Relaxed structures: CoPt2Pd2

In CoPt2Pd2, every Pt atom was replaced by Ni, Rh or Ir. Each began in the structure of CoPt2Pd2, and the atoms and the lattice relaxed within its symmetry.

CoPt2Pd2 (I4/mmm), spin-polarized, relaxed in r2SCAN (VASP):
{"group": "I4/mmm", "cell": {"a": 2.722, "c": 19.449}, "sites": [["Co", "2a", 0, 0, 0], ["Pd", "4e", 0, 0, 0.1977], ["Pt", "4e", 0, 0, 0.4081]]}

CoNi2Pd2 (I4/mmm), spin-polarized, relaxed in PBEsol (VASP):
{"group": "I4/mmm", "cell": {"a": 2.612, "c": 17.814}, "sites": [["Co", "2a", 0, 0, 0], ["Ni", "4e", 0, 0, 0.4119], ["Pd", "4e", 0, 0, 0.1915]]}

CoNi2Pd2 (I4/mmm), spin-polarized, relaxed in optPBE-vdW (VASP):
{"group": "I4/mmm", "cell": {"a": 2.663, "c": 18.175}, "sites": [["Co", "2a", 0, 0, 0], ["Ni", "4e", 0, 0, 0.4124], ["Pd", "4e", 0, 0, 0.1911]]}

CoRh2Pd2 (I4/mmm), spin-polarized, relaxed in PBEsol (VASP):
{"group": "I4/mmm", "cell": {"a": 2.666, "c": 18.771}, "sites": [["Co", "2a", 0, 0, 0], ["Pd", "4e", 0, 0, 0.1956], ["Rh", "4e", 0, 0, 0.4094]]}

CoRh2Pd2 (I4/mmm), spin-polarized, relaxed in optPBE-vdW (VASP) (doubtful):
{"group": "I4/mmm", "cell": {"a": 2.718, "c": 19.157}, "sites": [["Co", "2a", 0, 0, 0], ["Pd", "4e", 0, 0, 0.1955], ["Rh", "4e", 0, 0, 0.4097]]}

CoIr2Pd2 (I4/mmm), spin-polarized, relaxed in PBEsol (VASP):
{"group": "I4/mmm", "cell": {"a": 2.669, "c": 18.884}, "sites": [["Co", "2a", 0, 0, 0], ["Ir", "4e", 0, 0, 0.4093], ["Pd", "4e", 0, 0, 0.1955]]}

CoIr2Pd2 (I4/mmm), spin-polarized, relaxed in optPBE-vdW (VASP):
{"group": "I4/mmm", "cell": {"a": 2.714, "c": 19.262}, "sites": [["Co", "2a", 0, 0, 0], ["Ir", "4e", 0, 0, 0.4099], ["Pd", "4e", 0, 0, 0.1953]]}

CoRh2Pd2 (I4/mmm), held on the lattice of CoPt2Pd2, spin-polarized, relaxed in r2SCAN (VASP):
{"group": "I4/mmm", "cell": {"a": 2.722, "c": 19.449}, "sites": [["Co", "2a", 0, 0, 0], ["Pd", "4e", 0, 0, 0.1953], ["Rh", "4e", 0, 0, 0.4101]]}

CoRh2Pd2 (I4/mmm), held on the lattice of CoPt2Pd2, spin-polarized, relaxed in PBEsol (VASP):
{"group": "I4/mmm", "cell": {"a": 2.704, "c": 19.124}, "sites": [["Co", "2a", 0, 0, 0], ["Pd", "4e", 0, 0, 0.1953], ["Rh", "4e", 0, 0, 0.4095]]}

CoRh2Pd2 (I4/mmm), held on the lattice of CoPt2Pd2, spin-polarized, relaxed in optPBE-vdW (VASP):
{"group": "I4/mmm", "cell": {"a": 2.754, "c": 19.557}, "sites": [["Co", "2a", 0, 0, 0], ["Pd", "4e", 0, 0, 0.1951], ["Rh", "4e", 0, 0, 0.41]]}
